Hexagonal Sc3RuIr2Pb3 from first principles

This crystal was built from Sc3RuCo2Ga3 (P-62m) by replacing Co by Ir, then replacing Ga by Pb.

Structure relaxed by r2SCAN in the program VASP. Relaxed separately: PBEsol (GPAW) and the machine-learned potential PET-OMAD-S.

Computing times, on virtual CPUs of a shared Intel Xeon server
Method | k-points | One run
r2SCAN (VASP) | 5×5×10 | not given
r2SCAN (GPAW) | 5×5×10 | 7.8 min on 8 CPUs
PBEsol (GPAW) | 5×5×10 | 2.6 min on 4 CPUs
MS-PBEl (VASP) | 5×5×10 | not given
LAK (VASP) | 5×5×10 | not given
PET-OMAD-S | n/a | under 1 s on 1 CPU
One run is the wall time to compute the 9-atom cell from scratch, at fixed geometry with those k-points, plus any analysis of its bands, orbitals and charges, which differs between methods.

The density of states is a broadened average over interpolated bands, and can be 20% or more from the value at the Fermi level itself.

Formation energy (eV/atom): r2SCAN gives −0.542, PBEsol gives −0.473, PET-OMAD-S gives −0.454
Volume per atom (Å³): r2SCAN gives 19.43, PBEsol gives 18.87, PET-OMAD-S gives 18.94
Bulk modulus (GPa): PET-OMAD-S gives 122
Density of states at E_F (states/eV per atom): r2SCAN gives 0.44, PBEsol gives 0.49

It has no band gap in r2SCAN. With 6×6×13 k-points in place of 5×5×10, r2SCAN gives a density of states at E_F of 0.49 states/eV per atom.

At 0 K, PET-OMAD-S finds no imaginary vibration in a supercell of 36 atoms.

The crystal is hexagonal (P-62m). Its primitive cell in fractional coordinates:
a, b, c = 7.804, 7.804, 3.316 Å; α, β, γ = 90°, 90°, 120°
Sc 0 0.6085 0
Sc 0.6085 0 0
Sc 0.3915 0.3915 0
Ir 0.6667 0.3333 0.5
Ir 0.3333 0.6667 0.5
Pb 0 0.2812 0.5
Pb 0.2812 0 0.5
Pb 0.7188 0.7188 0.5
Ru 0 0 0